Relaxed structures: CsNdTe2

In CsNdTe2, every Cs atom was replaced by K, Rb or Tl. Each began in the structure of CsNdTe2, and the atoms and the lattice relaxed within its symmetry.

TlNdTe2 (R-3m), spin-polarized, relaxed in PBEsol (VASP):
{"group": "R-3m", "cell": {"a": 4.478, "c": 23.796}, "sites": [["Nd", "3a", 0, 0, 0], ["Te", "6c", 0, 0, 0.2591], ["Tl", "3b", 0, 0, 0.5]]}

TlNdTe2 (R-3m), held on the lattice of CsNdTe2, spin-polarized, relaxed in PBEsol (VASP):
{"group": "R-3m", "cell": {"a": 4.594, "c": 26.299}, "sites": [["Nd", "3a", 0, 0, 0], ["Te", "6c", 0, 0, 0.2644], ["Tl", "3b", 0, 0, 0.5]]}
